Relaxed structures: WMoS3Se

Hydrostatic pressure was applied to WMoS3Se. The atoms and the lattice relaxed at each pressure.

WMoS3Se (P3m1), at 1 GPa, relaxed in PBE+D3(BJ) (VASP):
{"group": "P3m1", "cell": {"a": 3.172, "c": 12.122}, "sites": [["Mo", "1c", "2/3", "1/3", 0.7577], ["S", "1a", 0, 0, 0.8848], ["S", "1c", "2/3", "1/3", 0.1181], ["S", "1c", "2/3", "1/3", 0.3766], ["Se", "1a", 0, 0, 0.6155], ["W", "1a", 0, 0, 0.2474]]}

WMoS3Se (P3m1), at 2 GPa, relaxed in PBE+D3(BJ) (VASP):
{"group": "P3m1", "cell": {"a": 3.163, "c": 12.006}, "sites": [["Mo", "1c", "2/3", "1/3", 0.7578], ["S", "1a", 0, 0, 0.8861], ["S", "1c", "2/3", "1/3", 0.1167], ["S", "1c", "2/3", "1/3", 0.3779], ["Se", "1a", 0, 0, 0.6141], ["W", "1a", 0, 0, 0.2474]]}

WMoS3Se (P3m1), at 3 GPa, relaxed in PBE+D3(BJ) (VASP):
{"group": "P3m1", "cell": {"a": 3.154, "c": 11.909}, "sites": [["Mo", "1c", "2/3", "1/3", 0.7578], ["S", "1a", 0, 0, 0.8873], ["S", "1c", "2/3", "1/3", 0.1156], ["S", "1c", "2/3", "1/3", 0.379], ["Se", "1a", 0, 0, 0.6129], ["W", "1a", 0, 0, 0.2474]]}
